Relaxed structures: GeSi3

One point defect at a time was put into GeSi3: Si vacancy (next to 4 Si); Ge vacancy. The perfect cell has 64 atoms. Its lattice was held, and the atoms relaxed.

A neutral Si vacancy (next to 4 Si) in GeSi3 (P-4m2), 64-atom cell, spin-polarized, relaxed in PBEsol (GPAW):
{"group": "I-42m", "cell": {"a": 11.001, "c": 21.962}, "sites": [["Ge", "16j", 0.0008, 0.2509, 0.3745], ["Ge", "16j", 0.003, 0.2424, 0.8797], ["Si", "2b", 0, 0, 0.5], ["Si", "4c", 0, 0.5, 0], ["Si", "4d", 0, 0.5, 0.25], ["Si", "4e", 0, 0, 0.2491], ["Si", "8i", 0.1102, 0.1102, 0.9534], ["Si", "8i", 0.1243, 0.1243, 0.1869], ["Si", "8i", 0.1245, 0.1245, 0.6891], ["Si", "8i", 0.1265, 0.1265, 0.4386], ["Si", "8i", 0.2482, 0.2482, 0.0008], ["Si", "8i", 0.2499, 0.2499, 0.2493], ["Si", "16j", 0.1238, 0.371, 0.812], ["Si", "16j", 0.1248, 0.375, 0.0614]]}

A neutral Ge vacancy in GeSi3 (P-4m2), 64-atom cell, spin-polarized, relaxed in PBEsol (GPAW):
{"group": "I-42m", "cell": {"a": 11.001, "c": 21.962}, "sites": [["Ge", "2b", 0, 0, 0.5], ["Ge", "4c", 0, 0.5, 0], ["Ge", "4d", 0, 0.5, 0.25], ["Ge", "4e", 0, 0, 0.2504], ["Ge", "8i", 0.2351, 0.2351, 0.9972], ["Ge", "8i", 0.2485, 0.2485, 0.7518], ["Si", "8i", 0.0953, 0.0953, 0.9369], ["Si", "8i", 0.1248, 0.1248, 0.6858], ["Si", "8i", 0.1272, 0.1272, 0.1882], ["Si", "8i", 0.1303, 0.1303, 0.4364], ["Si", "16j", 0.001, 0.2508, 0.624], ["Si", "16j", 0.0019, 0.2454, 0.1246], ["Si", "16j", 0.1238, 0.3737, 0.8154], ["Si", "16j", 0.1245, 0.3714, 0.0629]]}
